Crystal record: Er2Mn3As4 (P21/c)

The starting structure is that of Tb2Mo3Si4 (P21/c), with Tb replaced by Er, Mo replaced by Mn, and Si replaced by As.

VASP relaxed the atoms and the lattice in PBE, with PBE PAW potentials (Mn_pv, As, Er_3), a 520 eV cutoff, Gaussian smearing of 0.1 eV and 4×4×4 k-points along the computed cell's own vectors. The spins are collinear and spin–orbit coupling is left out, so no moment has an orbital part. An atom's moment is the part within a sphere round it, so the atoms' moments needn't add up to the cell's. In a test, such moments on V to Ni lay typically 0.2 to 0.4 μB from measured ordered moments. In a test, a search of spin orders like the one below ended with antiparallel spins for three in four known antiferromagnets, and with parallel ones for seven in eight ferromagnets.

Computing times, on virtual CPUs of a shared Intel Xeon server
Method | k-points | Work | Runs | Total CPU time
PBE (VASP) | 4×4×4 | 1 cell of 18 atoms, relaxed | 15 | 11 h
A total includes any relaxation, mostly from another method's geometry, and further runs for band edges, spin states, other properties or references, whose cells and meshes can differ.

The 4f electrons of Er are frozen in the core, as in Er³⁺, so no computed moment includes theirs. By Hund's rules the free ion has 9 μB, from spin and orbit together, and a crystal's field can lower that. The PBE formation energy is against the pure elements, each relaxed by the same method, and has no fitted corrections. In a test on known compounds, such values lay typically 0.05 eV per atom from measured enthalpies, and over 0.18 in one case of ten. It doesn't show whether the crystal is stable against other compounds.

The crystal is monoclinic (P21/c). Its 18-atom cell in fractional coordinates:
a, b, c = 6.877, 7.003, 7.281 Å; α, β, γ = 90°, 112.85°, 90°
Mn 0.5 0.5 0
Mn 0.5 0 0.5
Mn 0.256 0.137 0.7585
Mn 0.744 0.637 0.7415
Mn 0.744 0.863 0.2415
Mn 0.256 0.363 0.2585
As 0.0923 0.4428 0.8326
As 0.9077 0.9428 0.6674
As 0.9077 0.5572 0.1674
As 0.0923 0.0572 0.3326
As 0.5278 0.8525 0.8657
As 0.4722 0.3525 0.6343
As 0.4722 0.1475 0.1343
As 0.5278 0.6475 0.3657
Er 0.1956 0.6882 0.5513
Er 0.8044 0.1882 0.9487
Er 0.8044 0.3118 0.4487
Er 0.1956 0.8118 0.0513

Spin moments in μB, without the 4f electrons of Er, in the same order of atoms:
PBE: −3.32 −3.32 3.20 3.20 3.20 3.20 −0.03 −0.03 −0.03 −0.03 −0.04 −0.04 −0.04 −0.04 0.03 0.03 0.03 0.03

Net spin moment of the 18-atom cell, without the 4f electrons of Er: PBE gives 6.22 μB
Formation energy: PBE gives −0.620 eV/atom
Volume: PBE gives 17.95 Å³ per atom

In PBE the state given has antiparallel spins that don't cancel, and no gap or one of under 0.1 eV. Its spins started with sizes of 4 μB on Mn. The crystal was first relaxed from a start with parallel spins, and two other patterns of signs were then tried at that geometry. The lower lay 6 meV per atom of Mn below the first state, so it was relaxed in its turn and is the one given. The first had parallel spins, with a net moment of 18.28 μB for this cell. So small a difference leaves the true order open. The relaxation kept the symmetry of the atoms and their starting spins. Any distortions of under 0.02 Å were then averaged out.